Tetragonal FeRhCu2 from first principles

The starting structure is a calculated one from the Alexandria database (agm003177240).

r2SCAN: meta-GGA DFT (our DFT code), gave the structure
HSE06: hybrid DFT (our DFT code), at the r2SCAN geometry
PBEsol: plane-wave DFT (our DFT code), relaxed for itself
MACE-MPA-0: machine-learned potential, relaxed for itself

Computing times, on virtual CPUs of a shared AMD EPYC server
Method | k-points | One run
r2SCAN (our DFT code) | 14×14×14 | 1.8 min on 2 CPUs
r2SCAN (GPAW) | 14×14×14 | not given
PBEsol (our DFT code) | 14×14×14 | 97 s on 1 CPU
OFR2 (VASP) | 14×14×14 | not given
r2SCAN (our DFT code, second run) | 14×14×14 | 2 min on 1 CPU
HSE06 (our DFT code) | 13×13×13 | 2.3 min on 16 CPUs
HSEsol (our DFT code) | 13×13×13 | 1.9 min on 16 CPUs
MACE-MPA-0 | n/a | under 1 s on 1 CPU
PBEsol+DMFT (w2dynamics) | 10×10×10 | not given
One run is the wall time to compute the 4-atom cell from scratch, at fixed geometry with those k-points, plus any analysis of its bands, orbitals and charges, which differs between methods. DMFT's k-points and times are for primitive cells, which can have fewer atoms, and one run covers its bands and all the iterations of its loop.

r2SCAN tends to overstate a metal's moments. The Fermi velocity is from interpolated bands, which at times puts it 10 to 20% too low. HSE06 tends to make a metal's bands too wide and its moments too large, so a GGA is often nearer to measurement. The density of states is a broadened average over interpolated bands, and can be 20% or more from the value at the Fermi level itself. Bulk FeRhCu2 was computed with parallel spins. At its relaxed geometry under PBEsol, one antiparallel start ends about 25 meV per magnetic atom higher, and no other order was tried.

The crystal is tetragonal (I-4m2). Its primitive cell in extended XYZ format, in Å:
4
Lattice="-1.8678 1.8678 3.5478 1.8678 -1.8678 3.5478 1.8678 1.8678 -3.5478" pbc="T T T"
Fe 0 0 0
Cu 0 0 3.548
Cu 0 1.868 1.774
Rh 1.868 0 1.774

Property | r2SCAN | HSE06 | PBEsol | MACE-MPA-0
Formation energy (eV/atom) | −0.031 | n/a | 0.046 | 0.017
Spin moment per atom (μB) | 0.99 | 1.06 | 0.88 | n/a
Volume per atom (Å³) | 12.38 | n/a | 12.05 | 12.72
Bulk modulus (GPa) | n/a | n/a | 196 | 171
Density of states at E_F (states/eV per atom) | 0.48 | 0.31 | 0.65 | n/a
Shear modulus (GPa) | n/a | n/a | 73 | 60
Debye temperature from elasticity (K) | n/a | n/a | 397 | 363
Highest phonon at Γ (cm⁻¹) | n/a | n/a | 254 | 222
Mean Fermi velocity (10⁵ m/s) | 4.5 | n/a | 3.0 | n/a

It has no band gap in r2SCAN, and the states at the Fermi level are mainly Fe d and Rh d. It has none in HSE06 or HSEsol either. Dynamical mean-field theory (PBEsol+DMFT in w2dynamics; U = 6.6 eV and J = 0.82 eV on Fe d; U = 4.5 eV and J = 0.67 eV on Rh d) describes the paramagnet at 600 K. Such results depend on U and J. The paramagnet is a bad metal, in which d electrons of Fe scatter too strongly to form quasiparticles, so it has no mass enhancement. It has unscreened d moments of up to 2.6 μB.

At 0 K, PBEsol finds no imaginary vibration at the zone centre.